Relaxed structures: ScTiFe4

In ScTiFe4, a fraction x of the Fe atoms was replaced by Re. Every composition used one cell of 6 atoms with 4 of these sites, and the atoms and the lattice relaxed.

ScTiFe4 (F-43m), spin-polarized, relaxed in SOGGA (VASP) (doubtful):
{"group": "F-43m", "cell": {"a": 6.739}, "sites": [["Fe", "16e", 0.1247, 0.1247, 0.6247], ["Sc", "4a", 0, 0, 0], ["Ti", "4c", 0.25, 0.25, 0.25]]}

ScTiFe3Re (R3m), spin-polarized, not the ground state, relaxed in PBEsol (our DFT code):
{"group": "R3m", "cell": {"a": 4.905, "c": 11.64}, "sites": [["Fe", "9b", 0.0001, 0.5001, 0.8757], ["Re", "3a", 0, 0, 0.3768], ["Sc", "3a", 0, 0, 0.9987], ["Ti", "3a", 0, 0, 0.7475]]}

ScTiFe2Re2 (Imm2), spin-polarized, relaxed in PBEsol (our DFT code):
{"group": "Imm2", "cell": {"a": 4.921, "b": 5.005, "c": 7.091}, "sites": [["Fe", "4c", 0.2492, 0, 0.3739], ["Re", "4d", 0, 0.2488, 0.6245], ["Sc", "2a", 0, 0, 0.0013], ["Ti", "2b", 0, 0.5, 0.2519]]}

ScTiFe2Re2 (Imm2), spin-polarized, relaxed in SOGGA (VASP):
{"group": "Imm2", "cell": {"a": 4.911, "b": 4.988, "c": 7.086}, "sites": [["Fe", "4c", 0.249, 0, 0.3738], ["Re", "4d", 0, 0.2487, 0.6245], ["Sc", "2a", 0, 0, 0.0012], ["Ti", "2b", 0, 0.5, 0.252]]}

ScTiFe2Re2 (Imm2), spin-polarized, relaxed in r2SCAN+rVV10 (our DFT code) (doubtful):
{"group": "Imm2", "cell": {"a": 4.943, "b": 5.035, "c": 7.305}, "sites": [["Fe", "4c", 0.249, 0, 0.6261], ["Re", "4d", 0, 0.2491, 0.375], ["Sc", "2a", 0, 0, 0.0005], ["Ti", "2b", 0, 0.5, 0.7473]]}

ScTiFeRe3 (R3m), spin-polarized, relaxed in PBEsol (our DFT code):
{"group": "R3m", "cell": {"a": 5.096, "c": 12.469}, "sites": [["Fe", "3a", 0, 0, 0.3744], ["Re", "9b", 0.167, 0.3341, 0.2078], ["Sc", "3a", 0, 0, 0], ["Ti", "3a", 0, 0, 0.7522]]}

ScTiRe4 (F-43m), relaxed in SOGGA (VASP):
{"group": "F-43m", "cell": {"a": 7.31}, "sites": [["Re", "16e", 0.1248, 0.1248, 0.6248], ["Sc", "4a", 0, 0, 0], ["Ti", "4c", 0.25, 0.25, 0.25]]}
